TaPdCu (P-6m2)

This crystal was modelled from TaNiCu (P-6m2) by replacing Ni by Pd.

We optimised the atoms and lattice with plane-wave r2SCAN in our DFT code, keeping the symmetry. For comparison we relaxed it with PBEsol (our DFT code).

Computing times, on virtual CPUs of a shared AMD EPYC server
Method | k-points | One run
r2SCAN (our DFT code) | 11×11×15 | 41 s on 1 CPU
PBEsol (our DFT code) | 11×11×15 | 28 s on 1 CPU
r2SCAN+rVV10 (our DFT code) | 11×11×15 | 24 s on 1 CPU
HSE06 (our DFT code) | 9×9×12 | 38 s on 4 CPUs
RPA@r2SCAN (VASP) | n/a | not given
One run is the wall time to compute the 3-atom cell from scratch, at fixed geometry with those k-points, plus any analysis of its bands, orbitals and charges, which differs between methods. The RPA's time for a cell covers about twenty starts of its program, on the primitive cell and several k-meshes, which count as one run.

The plasma energy is the unscreened one, from the bands' slopes on the Fermi surface, which was sampled on a fine grid of its own, and not on the k-mesh. It is not the plasmon's energy, which is shifted by transitions between bands. Among metals that have been measured, Drude fits to optical data mostly come within 10% of such values for simple and noble metals. They are up to about 40% lower for transition metals and their compounds, and lower still for strongly correlated ones. The mean over directions is a root mean square. Spin-orbit coupling can matter with Ta: in tests on metals with 5d elements, it lowered the plasma energy by 5% typically and 17% at most. The resistivity is only the part that phonons cause in a perfect, ordered crystal, by the Boltzmann equation with harmonic phonons and no thermal expansion. In tests, half of 74 compounds measured 1.1 to 2 times r2SCAN's value, or 1.2 to 2.1 times PBEsol's, in part from their defects. A quarter measured more, carbides often several times as much, and a few about a third less than was computed. Spin-orbit coupling is left out, and can matter with Ta: in tests with Ta, W, Re, Ir and Pt, leaving it out put the resistivity 4 to 36% low. The mean over directions is the inverse of the mean conductivity, and is near a polycrystal's value.

The crystal is hexagonal, P-6m2 (No. 187), with a = 4.337 Å, c = 2.696 Å. Its sites are Pd 1d (1/3, 2/3, 1/2); Cu 1f (2/3, 1/3, 1/2); Ta 1a (0, 0, 0).

Property | r2SCAN | PBEsol
Formation energy (eV/atom) | −0.153 | −0.190
Volume per atom (Å³) | 14.63 | 14.40
Resistivity from phonons at 300 K (mean over directions), in μΩ cm | n/a | 23.4
Drude plasma energy (mean over directions), in eV | 5.95 | 5.99

It has no band gap in r2SCAN. It has none in HSE06 either.

At 0 K, r2SCAN finds an imaginary vibration in a supercell of 240 atoms, which may only come from too few k-points, though PBEsol finds no imaginary vibration in a supercell of 240 atoms. The RPA's numerical error is about 5 meV per atom in a crystal with a clear gap and 15 in one without, or at times three times that, so it doesn't resolve smaller differences. In RPA@r2SCAN (VASP), at the r2SCAN geometry, this crystal's formation energy from the elements is −0.182 eV/atom.